Crystal record: Cd5Zn3S4Se4 (Cm)

The starting structure is that of CdS (F-43m), with 3/8 of the Cd replaced by Zn and 1/2 of the S replaced by Se in one ordered arrangement.

Method
The geometry is from r2SCAN (VASP, 450 eV cutoff) under symmetry constraints. Values from PBEsol (VASP) and the machine-learned potential MACE-MPA-0 follow a separate relaxation.

Computing times, on virtual CPUs of a shared Intel Xeon server
Method | k-points | One run
r2SCAN (VASP) | 6×3×6 | not given
r2SCAN (GPAW) | 6×3×6 | 75 min on 8 CPUs
PBEsol (VASP) | 6×3×6 | not given
r2SCAN+D4 (VASP) | 6×3×6 | not given
MACE-MPA-0 | n/a | under 1 s on 1 CPU
One run is the wall time to compute the 16-atom cell from scratch, at fixed geometry with those k-points, plus any analysis of its bands, orbitals and charges, which differs between methods.

The formation energy's elemental references include the S8 molecule.

Structure
The crystal is monoclinic (Cm). Its primitive cell in extended XYZ format, in Å:
16
Lattice="0 4.1042 0 -0.6342 0 7.1079 13.5905 -2.0521 -0.004" pbc="T T T"
S 2.615 0 0.262
S 12.627 0 1.145
S 8.937 2.052 1.945
S 2.483 2.052 3.796
Zn 6.602 2.052 1.763
Zn 3.193 0 2.642
Zn 2.749 2.052 6.268
Se 5.169 2.052 6.562
Se 5.648 0 2.745
Se 12.406 2.052 4.635
Se 8.795 0 5.56
Cd 0.064 0 0.075
Cd 10.086 0 0.981
Cd -0.032 2.052 3.503
Cd 9.798 2.052 4.317
Cd 6.192 0 5.306

Properties
Property | Method and value
Formation energy (eV/atom) | r2SCAN gives −0.783, PBEsol gives −0.606, MACE-MPA-0 gives −0.649
Bulk modulus (GPa) | MACE-MPA-0 gives 48

Stability
At 0 K, MACE-MPA-0 finds no imaginary vibration in a supercell of 32 atoms.